Crystal record: V2NiAs (P21/m)

This crystal was built from Ta2NiAs (P21/m) by replacing Ta by V.

The geometry is from r2SCAN (VASP, 500 eV cutoff) under symmetry constraints. Values from PBEsol (GPAW) follow a separate relaxation.

Computing times, on virtual CPUs of a shared Intel Xeon server
Method | k-points | One run
r2SCAN (VASP) | 8×11×6 | not given
r2SCAN (GPAW) | 8×11×6 | 6.4 min on 8 CPUs
PBEsol (GPAW) | 8×11×6 | 3.6 min on 8 CPUs
PBEsol+DMFT (w2dynamics) | 10×8×6 | not given
One run is the wall time to compute the 8-atom cell from scratch, at fixed geometry with those k-points, plus any analysis of its bands, orbitals and charges, which differs between methods. DMFT's k-points and times are for primitive cells, which can have fewer atoms, and one run covers its bands and all the iterations of its loop.

A machine-learned potential finds that this structure, once disturbed, distorts and gains at least 35 meV per atom. The properties listed below are for a state with no moment on Ni. The density of states is a broadened average over interpolated bands, and can be 20% or more from the value at the Fermi level itself.

The crystal is monoclinic, P21/m (No. 11), with a = 5.067 Å, b = 3.504 Å, c = 6.225 Å, β = 107.6°. Its sites are Ni 2e (0.354, 1/4, 0.714); As 2e (0.351, 1/4, 0.215); V 2e (0.158, 3/4, 0.422), 2e (0.838, 1/4, 0.089).

Formation energy (eV/atom): r2SCAN gives −0.304, PBEsol gives −0.296
Volume per atom (Å³): r2SCAN gives 13.17, PBEsol gives 12.98
Density of states at E_F (states/eV per atom): r2SCAN gives 0.79, PBEsol gives 0.88

It has no band gap in r2SCAN, and the states at the Fermi level are mainly V d and Ni d. The machine-learned potential MACE-MPA-0 has no result, as it relaxes the crystal to another structure. Dynamical mean-field theory (PBEsol+DMFT in w2dynamics; U = 8.5 eV and J = 0.93 eV on Ni d; U = 4.9 eV and J = 0.64 eV on V d; a static U of 2 eV on As p) describes the paramagnet at 600 K. Such results depend on U and J, and some true Mott insulators stay metals. The paramagnet is a Fermi liquid. It has a mass enhancement of 1.4 and no large unscreened d moment.